NiAl7 (P-6m2)

The starting structure is that of Al (P6_3/mmc), with 1/8 of the Al replaced by Ni in one ordered arrangement.

We optimised the atoms and lattice with plane-wave PBEsol in Quantum ESPRESSO, keeping the symmetry. For comparison we relaxed it with the machine-learned potential PET-OMat-S.

Computing times, on virtual CPUs of a shared server
Method | k-points | One run
PBEsol (Quantum ESPRESSO) | 15×15×2 | 3.3 min on 6 CPUs
r2SCAN (GPAW) | 15×15×2 | not given
PET-OMat-S | n/a | under 1 s on 1 CPU
One run is the wall time to compute the 8-atom cell from scratch, at fixed geometry with those k-points, plus any analysis of its bands, orbitals and charges, which differs between methods.

The density of states is a broadened average over interpolated bands, and can be 20% or more from the value at the Fermi level itself. The properties listed below are for a state with no moment on Ni.

The crystal is hexagonal (P-6m2). Its primitive cell in JSON:
{"lattice_angstrom": [[2.8317, 0.0, 0.0], [-1.4159, 2.4523, 0.0], [0.0, 0.0, 17.5829]], "species": ["Al", "Al", "Al", "Al", "Al", "Al", "Al", "Ni"], "fractional": [[0.3333, 0.6667, 0.1035], [0.3333, 0.6667, 0.3675], [0.0, 0.0, 0.2347], [0.3333, 0.6667, 0.6325], [0.0, 0.0, 0.5], [0.3333, 0.6667, 0.8965], [0.0, 0.0, 0.7653], [0.0, 0.0, 0.0]]}

Formation energy (eV/atom): PBEsol gives −0.084, PET-OMat-S gives −0.083
Volume per atom (Å³): PBEsol gives 15.26, PET-OMat-S gives 15.47
Bulk modulus (GPa): PET-OMat-S gives 84
Density of states at E_F (states/eV per atom): PBEsol gives 0.40

It has no band gap in PBEsol.

At 0 K, PET-OMat-S finds no imaginary vibration in a supercell of 32 atoms.